Relaxed structures: V2CrB6

Films of V2CrB6 with (10-10) faces were cut to different thicknesses. Each has the bulk's composition, and bare surfaces. Indices refer to the conventional cell of the ordered crystal (P6/mmm). On the hexagonal axes of the simpler crystal in which V and Cr aren't told apart, (10-10) is of the type {11-20}. The in-plane lattice was held at the bulk's, and all atoms relaxed.

The (10-10) surface of V2CrB6 (P6/mmm), 4.4 Å film, spin-polarized, relaxed in PBEsol:
9
Lattice="5.1376 0 0 0 2.9885 0 0 0 15.9659" pbc="T T F"
B 1.73 1.494 6.477
B 3.407 1.494 6.477
V 0 0 6.618
Cr 2.569 0 7.983
B 0.871 1.494 7.983
B 4.266 1.494 7.983
V 0 0 9.348
B 1.73 1.494 9.488
B 3.407 1.494 9.488

The (10-10) surface of V2CrB6 (P6/mmm), 8.9 Å film, spin-polarized, relaxed in PBEsol:
18
Lattice="5.1376 0 0 0 2.9885 0 0 0 20.4147" pbc="T T F"
B 1.739 1.494 6.463
B 3.399 1.494 6.463
V 0 0 6.628
Cr 2.569 0 8.008
B 0.87 1.494 7.957
B 4.268 1.494 7.957
V 0 0 9.445
B 1.711 1.494 9.462
B 3.426 1.494 9.462
V 2.569 0 10.969
B 0.857 1.494 10.953
B 4.28 1.494 10.953
Cr 0 0 12.407
B 1.699 1.494 12.457
B 3.439 1.494 12.457
V 2.569 0 13.787
B 0.83 1.494 13.952
B 4.308 1.494 13.952

The (10-10) surface of V2CrB6 (P6/mmm), 13.3 Å film, spin-polarized, relaxed in PBEsol:
27
Lattice="5.1376 0 0 0 2.9885 0 0 0 24.8636" pbc="T T F"
B 1.739 1.494 6.461
B 3.398 1.494 6.461
V 0 0 6.629
Cr 2.569 0 8.016
B 0.869 1.494 7.955
B 4.268 1.494 7.955
V 0 0 9.441
B 1.71 1.494 9.46
B 3.428 1.494 9.46
V 2.569 0 10.941
B 0.852 1.494 10.952
B 4.285 1.494 10.952
Cr 0 0 12.432
B 1.707 1.494 12.432
B 3.431 1.494 12.432
V 2.569 0 13.923
B 0.852 1.494 13.911
B 4.285 1.494 13.911
V 0 0 15.423
B 1.71 1.494 15.404
B 3.428 1.494 15.404
Cr 2.569 0 16.847
B 0.869 1.494 16.908
B 4.268 1.494 16.908
V 0 0 18.234
B 1.739 1.494 18.403
B 3.398 1.494 18.403

The (10-10) surface of V2CrB6 (P6/mmm), 17.8 Å film, spin-polarized, relaxed in PBEsol:
36
Lattice="5.1376 0 0 0 2.9885 0 0 0 29.3124" pbc="T T F"
B 1.739 1.494 6.462
B 3.398 1.494 6.462
V 0 0 6.631
Cr 2.569 0 8.018
B 0.87 1.494 7.956
B 4.268 1.494 7.956
V 0 0 9.44
B 1.709 1.494 9.46
B 3.428 1.494 9.46
V 2.569 0 10.938
B 0.852 1.494 10.951
B 4.286 1.494 10.951
Cr 0 0 12.442
B 1.706 1.494 12.429
B 3.431 1.494 12.429
V 2.569 0 13.914
B 0.855 1.494 13.909
B 4.283 1.494 13.909
V 0 0 15.398
B 1.714 1.494 15.403
B 3.423 1.494 15.403
Cr 2.569 0 16.87
B 0.862 1.494 16.883
B 4.275 1.494 16.883
V 0 0 18.375
B 1.717 1.494 18.361
B 3.421 1.494 18.361
V 2.569 0 19.873
B 0.859 1.494 19.853
B 4.278 1.494 19.853
Cr 0 0 21.294
B 1.699 1.494 21.357
B 3.439 1.494 21.357
V 2.569 0 22.682
B 0.829 1.494 22.85
B 4.308 1.494 22.85
